Orthorhombic TaNb3Pt12 from first principles

This crystal was modelled from TaNi3 (Pmmn) by replacing Ni by Au, then replacing Au by Pt, then replacing 75% of the Ta by Nb in an ordered pattern.

r2SCAN: meta-GGA DFT (our DFT code), gave the structure
HSE06: hybrid DFT (our DFT code), at the r2SCAN geometry
PET-OMat-S: machine-learned potential, relaxed for itself
N12: plane-wave DFT (VASP), at the r2SCAN geometry

Computing times, on virtual CPUs of a shared AMD EPYC server
Method | k-points | One run
r2SCAN (our DFT code) | 6×6×6 | 3.4 min on 2 CPUs
r2SCAN (VASP) | 6×6×6 | not given
N12 (VASP) | 6×6×6 | not given
r2SCAN+D3(BJ) (our DFT code) | 6×6×6 | 3.3 min on 2 CPUs
HSE06 (our DFT code) | 6×6×6 | 2.9 min on 16 CPUs
PET-OMat-S | n/a | under 1 s on 1 CPU
One run is the wall time to compute the 16-atom cell from scratch, at fixed geometry with those k-points, plus any analysis of its bands, orbitals and charges, which differs between methods.

HSE06 tends to make a metal's bands too wide and its moments too large, so a GGA is often nearer to measurement. N12 is a nonseparable gradient functional of the Minnesota family, fitted to molecules and solids. The density of states is a broadened average over interpolated bands, and can be 20% or more from the value at the Fermi level itself.

The crystal is orthorhombic (Fmm2). Its primitive cell in extended XYZ format, in Å:
16
Lattice="-4.5884 0 -4.8925 4.5884 0 -4.8925 4.5884 -5.5701 0" pbc="T T T"
Pt -2.301 0 -4.114
Pt 2.301 0 -4.114
Pt 4.588 -2.783 -5.672
Pt 0 -2.787 -5.672
Pt 2.298 -4.179 -1.636
Pt 2.29 -4.179 -6.528
Pt 4.588 -4.175 -8.15
Pt 4.588 -4.18 -3.256
Pt 2.29 -1.391 -1.636
Pt 2.298 -1.391 -6.528
Pt 0 -1.39 -3.256
Pt 0 -1.395 -8.15
Nb 2.294 -2.785 -4.113
Nb 2.294 -2.785 -9.006
Nb 0 0 -5.669
Ta 0 0 -0.78

Formation energy (eV/atom): r2SCAN gives −0.735, PET-OMat-S gives −0.683
Volume per atom (Å³): r2SCAN gives 15.63, PET-OMat-S gives 15.93
Bulk modulus (GPa): PET-OMat-S gives 249
Density of states within 0.4 eV of E_F (states/eV per atom): r2SCAN gives 0.54, HSE06 gives 0.41, N12 gives 0.59

It has no band gap in r2SCAN. It has none in HSE06 either.

At 0 K, PET-OMat-S finds no imaginary vibration in a supercell of 64 atoms.